Computed properties of InZr2Ti (P4/mmm)

InZr2Ti was derived from MgZr2Ti (P4/mmm) by replacing Mg by In.

Method
Structure relaxed by r2SCAN in our DFT code. Relaxed separately: PBEsol (our DFT code).

Computing times, on virtual CPUs of a shared AMD EPYC server
Method | k-points | One run
r2SCAN (our DFT code) | 13×13×4 | 40 s on 1 CPU
PBEsol (our DFT code) | 13×13×4 | 18 s on 1 CPU
TPSS (VASP) | 13×13×4 | not given
OFR2 (VASP) | 13×13×4 | not given
HSE06 (our DFT code) | 11×11×3 | 43 s on 2 CPUs
N12-SX (VASP) | 10×10×4 | not given
One run is the wall time to compute the 4-atom cell from scratch, at fixed geometry with those k-points, plus any analysis of its bands, orbitals and charges, which differs between methods. N12-SX (VASP) takes its exact exchange from every second k-point along each axis.

The plasma energy is the unscreened one, from the bands' slopes on the Fermi surface, which was sampled on a fine grid of its own, and not on the k-mesh. It is not the plasmon's energy, which is shifted by transitions between bands. Among metals that have been measured, Drude fits to optical data mostly come within 10% of such values for simple and noble metals. They are up to about 40% lower for transition metals and their compounds, and lower still for strongly correlated ones. The mean over directions is a root mean square. The resistivity is only the part that phonons cause in a perfect, ordered crystal, by the Boltzmann equation with harmonic phonons and no thermal expansion. In tests, half of 74 compounds measured 1.1 to 2 times r2SCAN's value, or 1.2 to 2.1 times PBEsol's, in part from their defects. A quarter measured more, carbides often several times as much, and a few about a third less than was computed. The mean over directions is the inverse of the mean conductivity, and is near a polycrystal's value.

Structure
{"space_group": "P4/mmm (No. 123)", "abc_angstrom": [3.076, 3.076, 9.038], "angles": [90, 90, 90], "sites": [["In", "1a", 0, 0, 0], ["Ti", "1b", 0, 0, 0.5], ["Zr", "2h", 0.5, 0.5, 0.2662]]}

Properties
Property | r2SCAN | PBEsol
Formation energy (eV/atom) | −0.197 | −0.177
Volume per atom (Å³) | 21.38 | 20.64
Resistivity from phonons at 300 K (mean over directions), in μΩ cm | 51.4 | 42.8
Drude plasma energy (mean over directions), in eV | 4.19 | 4.22

It has no band gap in r2SCAN, and the states at the Fermi level are mainly Zr d and Ti d. It has none in HSE06 or N12-SX either.

Stability
At 0 K, r2SCAN finds no imaginary vibration in a supercell of 128 atoms.